Computed properties of InGaB2As4 (P1)

InGaB2As4 was modelled from InGaB2P4 (Amm2; itself made from GaP by substitution) by rearranging the Ga and In atoms into a pattern of space group P1, then replacing P by As.

VASP relaxed the cell in r2SCAN, with PBE PAW potentials (B, Ga_d, As, In_d), a 520 eV cutoff, Gaussian smearing of 0.1 eV. That geometry also served for the hybrid HSE06 (VASP).

Computing times, on virtual CPUs of a shared Intel Xeon server
Method | k-points | One run
r2SCAN (VASP) | 5×5×5 | 6.9 min on 16 CPUs
PBE0 (VASP) | 2×2×2 | 7.8 min on 16 CPUs
HSE06 (VASP) | 3×3×3 | 58 min on 16 CPUs
One run is the wall time to compute the 24-atom cell from scratch, at fixed geometry with those k-points, plus any analysis of its bands, orbitals and charges, which differs between methods. Semilocal runs correct the energies, forces and stresses of PBE0 (VASP) for a coarse k-mesh, and a single run's time leaves them out.

The HSE06 k-mesh misses a band edge, which was reached by a step of 0.26 eV along the r2SCAN bands.

The crystal is triclinic, P1 (No. 1), with a = 7.648 Å, b = 7.649 Å, c = 8.304 Å, α = 102.6°, β = 102.6°, γ = 93.2°. Its sites are B (0.004, 0.497, 0.997), (0.669, 0.168, 0.668), (0.330, 0.837, 0.330), (0.169, 0.668, 0.674), (0.837, 0.329, 0.329), (0.496, 0.002, 0.996); As (0.474, 0.195, 0.831), (0.154, 0.857, 0.507), (0.812, 0.510, 0.159), (0.435, 0.729, 0.840), (0.100, 0.397, 0.507), (0.771, 0.066, 0.154), (0.273, 0.569, 0.164), (0.944, 0.222, 0.831), (0.594, 0.906, 0.497), (0.986, 0.691, 0.840), (0.659, 0.344, 0.498), (0.307, 0.016, 0.159); Ga (0.500, 0.501, 0.002), (0.167, 0.167, 0.665), (0.001, 0.999, 0.997); In (0.834, 0.833, 0.330), (0.667, 0.666, 0.663), (0.336, 0.335, 0.337).

Property | Method and value
Band gap (eV) | r2SCAN gives 0.43, HSE06 gives 0.87
Formation energy (eV/atom) | r2SCAN gives 0.018
Volume per atom (Å³) | r2SCAN gives 19.17
Harmonic-mean hole mass (m_e) | r2SCAN gives 0.14

In r2SCAN the gap is direct; the valence edge is mainly As p; the conduction edge is mainly B s and As s. PBE0 typically makes a semiconductor's gap 0.5 eV too wide. The hybrid PBE0 in the program VASP disagrees on the band gap, giving 1.57 eV. PBEsol in the program VASP disagrees on the band gap, giving 0.12 eV.